Magnetic moments of AgCrSnO4 (Imma)

The starting structure is that of LiCrSnO4 (Imma), with Li replaced by Ag.

VASP relaxed the atoms and the lattice in PBE+U, with PBE PAW potentials (O, Cr_pv, Ag, Sn_d), a 520 eV cutoff, Gaussian smearing of 0.05 eV, U = 3.7 eV on Cr d and 4×4×2 k-points along the computed cell's own vectors. r2SCAN was run once at that geometry, with no U, from the same starting spins. Its potential for Cr has the 3p shell in the core. The spins are collinear and spin–orbit coupling is left out, so no moment has an orbital part. An atom's moment is the part within a sphere round it, so the atoms' moments needn't add up to the cell's. In a test, such moments on V to Ni lay typically 0.2 to 0.4 μB from measured ordered moments. In a test, a search of spin orders like the one below ended with antiparallel spins for three in four known antiferromagnets, and with parallel ones for seven in eight ferromagnets.

Computing times, on virtual CPUs of a shared Intel Xeon server
Method | k-points | Work | Runs | Total CPU time
PBE+U (VASP) | 4×4×2 | 1 cell of 28 atoms, relaxed | 6 | 3.2 h
r2SCAN (VASP) | 4×4×2 | 1 cell of 28 atoms, fixed geometry | 1 | 1.8 h
A total includes any relaxation, mostly from another method's geometry, and further runs for band edges, spin states, other properties or references, whose cells and meshes can differ.

The PBE+U formation energy is against the pure elements, each relaxed by the same method but with no U on Cr. It includes the fitted corrections of Wang et al. (2021) that the Materials Project uses: −0.687 eV for each O and −1.999 eV for each Cr. In a test on known compounds, such values lay typically 0.05 eV per atom from measured enthalpies, and over 0.18 in one case of ten. It doesn't show whether the crystal is stable against other compounds.

The crystal is orthorhombic (Imma). Its 28-atom cell in extended XYZ format, in Å:
28
Lattice="6.234 0 0 -3.117 3.2816 4.5107 0 -6.5631 9.0214" pbc="T T T"
O 0 0.322 6.94
O 3.117 -0.322 2.429
O 0 -2.96 11.103
O 3.117 -3.603 6.592
O 1.369 -4.922 8.838
O 1.748 -1.641 4.327
O 1.748 1.641 4.694
O 1.369 -1.641 9.205
O 3.117 -2.96 11.451
O 0 -3.603 6.94
O 3.117 0.322 6.592
O 0 -0.322 2.081
O 4.486 -1.641 4.327
O 4.865 -4.922 8.838
O -1.369 -1.641 9.205
O -1.748 1.641 4.694
Cr 1.559 -4.922 6.766
Cr 1.559 -1.641 2.255
Cr 4.676 -1.641 2.255
Cr 4.676 -4.922 6.766
Ag 3.117 -4.922 10.368
Ag 0 1.641 3.164
Ag 0 -1.641 5.857
Ag 3.117 -1.641 7.675
Sn 0 0 0
Sn 0 -3.282 9.021
Sn 3.117 -3.282 4.511
Sn 3.117 0 4.511

Spin moments in μB, in the same order of atoms:
PBE+U: 0.04 0.04 −0.04 −0.04 −0.02 0.02 0.02 −0.02 −0.04 −0.04 0.04 0.04 0.02 −0.02 −0.02 0.02 3.00 −3.00 −3.00 3.00 0.00 0.00 0.00 0.00 0.00 0.03 0.00 −0.03
r2SCAN: 0.03 0.02 −0.02 −0.03 −0.01 0.01 0.01 −0.01 −0.03 −0.02 0.02 0.03 0.01 −0.01 −0.01 0.01 2.93 −2.93 −2.93 2.93 0.00 0.00 0.00 0.00 0.00 0.04 0.00 −0.04

Net spin moment of the 28-atom cell: PBE+U gives 0.00 μB, r2SCAN gives 0.00 μB
Formation energy: PBE+U gives −1.752 eV/atom
Volume: PBE+U gives 13.18 Å³ per atom

In PBE+U the state given has antiparallel spins that cancel, and a gap at the computed k-points. Its spins started with sizes of 4 μB on Cr. The cell was doubled to hold this order. The crystal was first relaxed from a start with parallel spins, and two other patterns of signs were then tried at that geometry. The lower lay 2 meV per atom of Cr below the first state, so it was relaxed in its turn and is the one given. The first had parallel spins, with a net moment of 12.00 μB for this cell. So small a difference leaves the true order open. The relaxation kept the symmetry of the atoms and their starting spins. Any distortions of under 0.02 Å were then averaged out.